Relaxed structures: La4CuAg2In

In La4CuAg2In, every La atom was replaced by Y, Pr, Nd or Sm. Each began in the structure of La4CuAg2In, and the atoms and the lattice relaxed within its symmetry.

La4CuAg2In (R-3m), relaxed in SOGGA (VASP):
{"group": "R-3m", "cell": {"a": 5.286, "c": 25.652}, "sites": [["Ag", "6c", 0, 0, 0.2397], ["Cu", "3a", 0, 0, 0], ["In", "3b", 0, 0, 0.5], ["La", "6c", 0, 0, 0.1156], ["La", "6c", 0, 0, 0.3665]]}

Y4CuAg2In (R-3m), relaxed in PBEsol (VASP):
{"group": "R-3m", "cell": {"a": 5.069, "c": 24.721}, "sites": [["Ag", "6c", 0, 0, 0.2443], ["Cu", "3a", 0, 0, 0], ["In", "3b", 0, 0, 0.5], ["Y", "6c", 0, 0, 0.1179], ["Y", "6c", 0, 0, 0.3691]]}

Y4CuAg2In (R-3m), relaxed in SOGGA (VASP):
{"group": "R-3m", "cell": {"a": 5.057, "c": 24.665}, "sites": [["Ag", "6c", 0, 0, 0.2441], ["Cu", "3a", 0, 0, 0], ["In", "3b", 0, 0, 0.5], ["Y", "6c", 0, 0, 0.1179], ["Y", "6c", 0, 0, 0.3691]]}

Y4CuAg2In (R-3m), held on the lattice of La4CuAg2In, relaxed in r2SCAN (VASP):
{"group": "R-3m", "cell": {"a": 5.401, "c": 26.212}, "sites": [["Ag", "6c", 0, 0, 0.2487], ["Cu", "3a", 0, 0, 0], ["In", "3b", 0, 0, 0.5], ["Y", "6c", 0, 0, 0.1185], ["Y", "6c", 0, 0, 0.37]]}

Y4CuAg2In (R-3m), held on the lattice of La4CuAg2In, relaxed in PBEsol (VASP):
{"group": "R-3m", "cell": {"a": 5.31, "c": 25.769}, "sites": [["Ag", "6c", 0, 0, 0.2464], ["Cu", "3a", 0, 0, 0], ["In", "3b", 0, 0, 0.5], ["Y", "6c", 0, 0, 0.1185], ["Y", "6c", 0, 0, 0.3698]]}

Y4CuAg2In (R-3m), held on the lattice of La4CuAg2In, relaxed in SOGGA (VASP):
{"group": "R-3m", "cell": {"a": 5.285, "c": 25.654}, "sites": [["Ag", "6c", 0, 0, 0.2459], ["Cu", "3a", 0, 0, 0], ["In", "3b", 0, 0, 0.5], ["Y", "6c", 0, 0, 0.1185], ["Y", "6c", 0, 0, 0.3698]]}
